Computed properties of HfMo3N4 (P-3m1)

The starting structure is that of MoN (P6_3/mmc), with 1/4 of the Mo replaced by Hf in one ordered arrangement.

The geometry is from PBEsol (VASP, 520 eV cutoff) under symmetry constraints. Values from the machine-learned potential PET-MAD-S 1.6 follow a separate relaxation.

Computing times, on virtual CPUs of a shared server
Method | k-points | One run
PBEsol (VASP) | 14×14×3 | 2.2 min on 1 CPU
PET-MAD-S 1.6 | n/a | under 1 s on 1 CPU
One run is the wall time to compute the 8-atom cell from scratch, at fixed geometry with those k-points, plus any analysis of its bands, orbitals and charges, which differs between methods.

A machine-learned potential finds that this structure, once disturbed, distorts and gains at least 15 meV per atom. The density of states is a broadened average over interpolated bands, and can be 20% or more from the value at the Fermi level itself. The k-mesh alone can make changes of about 3% in the density of states, so its trend here is hardly resolved.

The crystal is trigonal (P-3m1). Its primitive cell in POSCAR format:
HfMo3N4
1.0
2.4904 0 -1.4378
-2.4904 0 -1.4378
0 11.4038 0
N Mo Hf
4 3 1
Direct
0.6667 0.3333 0.1323
0.3333 0.6667 0.3781
0.6667 0.3333 0.6219
0.3333 0.6667 0.8677
0 0 0.2545
0 0 0.5
0 0 0.7455
0 0 0

Method | Formation energy (eV/atom) | Volume per atom (Å³) | Bulk modulus (GPa) | Density of states at E_F (states/eV per atom)
PBEsol | −0.843 | 10.21 | n/a | 0.36
PET-MAD-S 1.6 | −0.735 | 10.46 | 297 | n/a

It has no band gap in PBEsol, and the states at the Fermi level are mainly Mo d.

At 0 K, PET-MAD-S 1.6 finds it unstable, with imaginary vibration in a supercell of 32 atoms (down to 233i cm⁻¹).